Relaxed structures: MgHf2C

Films of MgHf2C with (11-20) faces were cut to different thicknesses. Each has the bulk's composition, and bare surfaces. Indices refer to the conventional cell of the ordered crystal (R3m). The in-plane lattice was held at the bulk's, and all atoms relaxed.

The (11-20) surface of MgHf2C (R3m), 4.9 Å film, relaxed in r2SCAN:
12
Lattice="8.0643 0.0031 0 -1.3335 5.5165 0 0 0 16.2562" pbc="T T F"
Hf 5.17 0.174 6.577
Hf 2.425 1.687 6.556
Mg 7.402 2.73 6.605
C 3.172 3.673 6.566
Mg 8.058 0.022 8.128
C 3.817 0.939 8.128
Hf 4.608 3.088 8.128
Hf 1.675 4.274 8.128
Hf 5.17 0.174 9.679
Hf 2.425 1.687 9.7
Mg 7.402 2.73 9.651
C 3.172 3.673 9.69

The (11-20) surface of MgHf2C (R3m), 4.9 Å film, relaxed in PBEsol:
12
Lattice="7.9943 -0.0022 0 -1.3255 5.4836 0 0 0 16.2562" pbc="T T F"
Hf 5.162 0.164 6.622
Hf 2.382 1.656 6.602
Mg 7.319 2.743 6.585
C 3.135 3.639 6.574
Mg 0.004 0.028 8.128
C 3.783 0.925 8.128
Hf 4.572 3.059 8.128
Hf 1.654 4.248 8.128
Hf 5.162 0.164 9.634
Hf 2.382 1.656 9.654
Mg 7.319 2.743 9.671
C 3.135 3.639 9.682

The (11-20) surface of MgHf2C (R3m), 6.5 Å film, relaxed in r2SCAN:
16
Lattice="8.0643 0.0031 0 -1.3335 5.5165 0 0 0 17.8843" pbc="T T F"
Hf 5.201 0.164 6.549
Hf 2.418 1.757 6.523
C 3.152 3.709 6.568
Mg -0.624 2.618 6.832
C 3.803 0.949 8.026
Mg 6.722 5.47 7.976
Hf 4.565 3.108 8.212
Hf 1.697 4.307 8.203
Hf 5.232 0.35 9.673
Hf 2.363 1.549 9.681
Mg 7.389 2.711 9.908
C 3.136 3.707 9.858
Mg -1.291 5.376 11.052
C 3.818 0.95 11.316
Hf 4.534 2.922 11.335
Hf 1.751 4.515 11.361

The (11-20) surface of MgHf2C (R3m), 6.5 Å film, relaxed in PBEsol:
16
Lattice="7.9943 -0.0022 0 -1.3255 5.4836 0 0 0 17.8843" pbc="T T F"
Hf 2.401 1.714 6.55
Hf 5.156 0.168 6.575
C 3.119 3.675 6.578
Mg -0.633 2.632 6.79
Mg 6.661 5.448 7.99
C 3.77 0.935 8.054
Hf 4.531 3.081 8.207
Hf 1.677 4.274 8.198
Hf 5.194 0.34 9.678
Hf 2.34 1.532 9.686
C 3.108 3.677 9.83
Mg 7.324 2.707 9.894
Mg -1.295 5.374 11.094
C 3.782 0.933 11.306
Hf 4.494 2.909 11.309
Hf 1.738 4.456 11.335

The (11-20) surface of MgHf2C (R3m), 8.1 Å film, relaxed in r2SCAN:
20
Lattice="8.0643 0.0031 0 -1.3335 5.5165 0 0 0 19.5124" pbc="T T F"
Hf 5.21 0.179 6.55
Hf 2.424 1.75 6.498
C 3.159 3.712 6.578
Mg -0.615 2.584 6.751
C 3.797 0.945 8.032
Mg 6.725 5.465 8.142
Hf 4.578 3.087 8.182
Hf 1.692 4.315 8.17
Hf 5.209 0.337 9.756
Hf 2.372 1.557 9.756
Mg 7.373 2.774 9.756
C 3.135 3.702 9.756
Hf 4.578 3.087 11.331
Hf 1.692 4.315 11.343
Mg 6.725 5.465 11.37
C 3.797 0.945 11.48
Mg -0.615 2.584 12.761
C 3.159 3.712 12.934
Hf 5.21 0.179 12.963
Hf 2.424 1.75 13.015

The (11-20) surface of MgHf2C (R3m), 8.1 Å film, relaxed in PBEsol:
20
Lattice="7.9943 -0.0022 0 -1.3255 5.4836 0 0 0 19.5124" pbc="T T F"
Hf 2.402 1.706 6.545
Hf 5.171 0.179 6.587
C 3.125 3.678 6.594
Mg 7.361 2.61 6.706
C 3.771 0.932 8.069
Mg 6.664 5.453 8.143
Hf 4.544 3.066 8.179
Hf 1.671 4.276 8.166
Hf 5.169 0.319 9.756
Hf 2.353 1.542 9.756
Mg 7.314 2.742 9.756
C 3.107 3.67 9.756
Hf 4.544 3.066 11.333
Hf 1.671 4.276 11.347
C 3.771 0.932 11.443
Mg 6.664 5.453 11.37
Mg 7.361 2.61 12.806
Hf 5.171 0.179 12.925
C 3.125 3.678 12.919
Hf 2.402 1.706 12.967

The (11-20) surface of MgHf2C (R3m), 9.8 Å film, relaxed in r2SCAN:
24
Lattice="8.0643 0.0031 0 -1.3335 5.5165 0 0 0 21.1405" pbc="T T F"
Hf 5.195 0.184 6.538
Hf 2.436 1.747 6.492
C 3.168 3.71 6.57
Mg -0.61 2.555 6.837
C 3.801 0.951 8.043
Mg 6.735 5.455 8.127
Hf 4.581 3.101 8.178
Hf 1.691 4.308 8.157
Hf 5.205 0.324 9.735
Hf 2.378 1.576 9.728
C 3.127 3.708 9.763
Mg 7.389 2.746 9.881
Mg 6.722 5.504 11.259
C 3.794 0.95 11.378
Hf 4.538 3.082 11.406
Hf 1.712 4.335 11.413
Hf 5.248 0.343 12.962
Hf 2.357 1.549 12.983
Mg 7.402 2.697 13.013
C 3.134 3.709 13.098
Mg -1.277 5.314 14.304
C 3.835 0.952 14.571
Hf 4.529 2.942 14.602
Hf 1.77 4.505 14.648

The (11-20) surface of MgHf2C (R3m), 9.8 Å film, relaxed in PBEsol:
24
Lattice="7.9943 -0.0022 0 -1.3255 5.4836 0 0 0 21.1405" pbc="T T F"
Hf 2.41 1.704 6.543
Hf 5.156 0.183 6.581
C 3.136 3.675 6.589
Mg -0.625 2.592 6.78
C 3.773 0.936 8.08
Mg 6.67 5.449 8.124
Hf 4.545 3.074 8.185
Hf 1.672 4.271 8.165
Hf 5.166 0.31 9.737
Hf 2.356 1.556 9.729
C 3.101 3.675 9.77
Mg 7.326 2.724 9.87
Mg 6.664 5.465 11.27
C 3.764 0.933 11.371
Hf 4.503 3.052 11.404
Hf 1.693 4.298 11.412
Hf 5.208 0.332 12.955
Hf 2.335 1.529 12.975
Mg 7.333 2.708 13.016
C 3.11 3.678 13.06
Mg -1.288 5.333 14.36
C 3.798 0.933 14.551
Hf 4.493 2.925 14.56
Hf 1.747 4.446 14.598
